Relaxed structures: In2GeSiO7

Shear strain was applied to In2GeSiO7 between [001] and [010]. The strain is the decrease of the right angle between them, in hundredths of a radian. Indices refer to the conventional cell of the ordered crystal (Cm). Only the atoms relaxed in the strained cells.

In2GeSiO7 (Cm), +2.25% shear strain between [001] and [010], relaxed in PBEsol (Quantum ESPRESSO):
11
Lattice="-0.7345 -4.3837 -3.2203 -0.636 4.3683 -3.2203 4.8419 0.0544 -0.0001" pbc="T T T"
O 0.874 0.036 -6.328
Si 1.78 0.038 -4.995
O 2.719 -1.315 -4.945
O 2.737 1.387 -4.945
O 0.669 0.008 -3.768
In -0.685 -1.706 -3.243
In 4.147 1.732 -3.24
O 3.108 0.025 -2.485
O 0.698 -1.495 -1.568
O 0.724 1.5 -1.593
Ge 1.637 -0.003 -1.534

In2GeSiO7 (Cm), +4.5% shear strain between [001] and [010], relaxed in PBEsol (Quantum ESPRESSO):
11
Lattice="-0.7838 -4.3914 -3.2203 -0.5867 4.3606 -3.2203 4.8419 0.1089 -0.0001" pbc="T T T"
O 0.874 0.072 -6.328
Si 1.779 0.075 -4.994
O 2.71 -1.278 -4.946
O 2.745 1.423 -4.944
O 0.668 0.015 -3.769
In -0.679 -1.72 -3.245
In 4.143 1.772 -3.239
O 3.108 0.05 -2.485
O 0.686 -1.492 -1.556
O 0.737 1.502 -1.605
Ge 1.638 -0.006 -1.533

In2GeSiO7 (Cm), +6.75% shear strain between [001] and [010], relaxed in PBEsol (Quantum ESPRESSO):
11
Lattice="-0.833 -4.3991 -3.2203 -0.5374 4.3528 -3.2203 4.8419 0.1633 -0.0001" pbc="T T T"
O 0.874 0.112 -6.329
Si 1.779 0.113 -4.993
O 2.7 -1.242 -4.947
O 2.754 1.459 -4.943
O 0.666 0.022 -3.771
In -0.673 -1.735 -3.246
In 4.139 1.812 -3.237
O 3.107 0.073 -2.486
O 0.75 1.503 -1.618
O 0.673 -1.488 -1.543
Ge 1.639 -0.008 -1.531
